Relaxed structures: LiCu3MnSe4

In LiCu3MnSe4, one Mn atom in 4 was replaced by Cr, Fe or Bi. All runs used one cell of 36 atoms, in which the atoms and the lattice relaxed.

Cr substituting for Mn in LiCu3MnSe4 (P-43m), 1 in 4, spin-polarized, relaxed in r2SCAN:
{"group": "I-43m", "cell": {"a": 11.35}, "sites": [["Cr", "2a", 0, 0, 0], ["Cu", "12d", 0, 0.25, 0.5], ["Cu", "12e", 0, 0, 0.2529], ["Li", "8c", 0.2482, 0.2482, 0.2482], ["Mn", "6b", 0, 0, 0.5], ["Se", "8c", 0.1184, 0.1184, 0.1184], ["Se", "24g", 0.1229, 0.3763, 0.3763]]}

Cr substituting for Mn in LiCu3MnSe4 (P-43m), 1 in 4, spin-polarized, relaxed in PBEsol:
{"group": "I-43m", "cell": {"a": 11.197}, "sites": [["Cr", "2a", 0, 0, 0], ["Cu", "12d", 0, 0.25, 0.5], ["Cu", "12e", 0, 0, 0.2516], ["Li", "8c", 0.2488, 0.2488, 0.2488], ["Mn", "6b", 0, 0, 0.5], ["Se", "8c", 0.1188, 0.1188, 0.1188], ["Se", "24g", 0.1224, 0.3773, 0.3773]]}

Fe substituting for Mn in LiCu3MnSe4 (P-43m), 1 in 4, spin-polarized, relaxed in r2SCAN:
{"group": "I-43m", "cell": {"a": 11.335}, "sites": [["Cu", "12d", 0, 0.25, 0.5], ["Cu", "12e", 0, 0, 0.2498], ["Fe", "2a", 0, 0, 0], ["Li", "8c", 0.2488, 0.2488, 0.2488], ["Mn", "6b", 0, 0, 0.5], ["Se", "8c", 0.1213, 0.1213, 0.1213], ["Se", "24g", 0.123, 0.123, 0.6231]]}

Fe substituting for Mn in LiCu3MnSe4 (P-43m), 1 in 4, spin-polarized, relaxed in PBEsol:
{"group": "I-43m", "cell": {"a": 11.185}, "sites": [["Cu", "12d", 0, 0.25, 0.5], ["Cu", "12e", 0, 0, 0.2484], ["Fe", "2a", 0, 0, 0], ["Li", "8c", 0.2498, 0.2498, 0.2498], ["Mn", "6b", 0, 0, 0.5], ["Se", "8c", 0.1223, 0.1223, 0.1223], ["Se", "24g", 0.1215, 0.1215, 0.6223]]}

Bi substituting for Mn in LiCu3MnSe4 (P-43m), 1 in 4, spin-polarized, relaxed in r2SCAN:
{"group": "I-43m", "cell": {"a": 11.451}, "sites": [["Bi", "2a", 0, 0, 0], ["Cu", "12d", 0, 0.25, 0.5], ["Cu", "12e", 0, 0, 0.2526], ["Li", "8c", 0.2356, 0.2356, 0.7644], ["Mn", "6b", 0, 0, 0.5], ["Se", "8c", 0.1385, 0.1385, 0.1385], ["Se", "24g", 0.1196, 0.3785, 0.3785]]}

Bi substituting for Mn in LiCu3MnSe4 (P-43m), 1 in 4, spin-polarized, relaxed in PBEsol:
{"group": "I-43m", "cell": {"a": 11.294}, "sites": [["Bi", "2a", 0, 0, 0], ["Cu", "12d", 0, 0.25, 0.5], ["Cu", "12e", 0, 0, 0.2508], ["Li", "8c", 0.2317, 0.2317, 0.7683], ["Mn", "6b", 0, 0, 0.5], ["Se", "8c", 0.1406, 0.1406, 0.1406], ["Se", "24g", 0.1183, 0.3802, 0.3802]]}
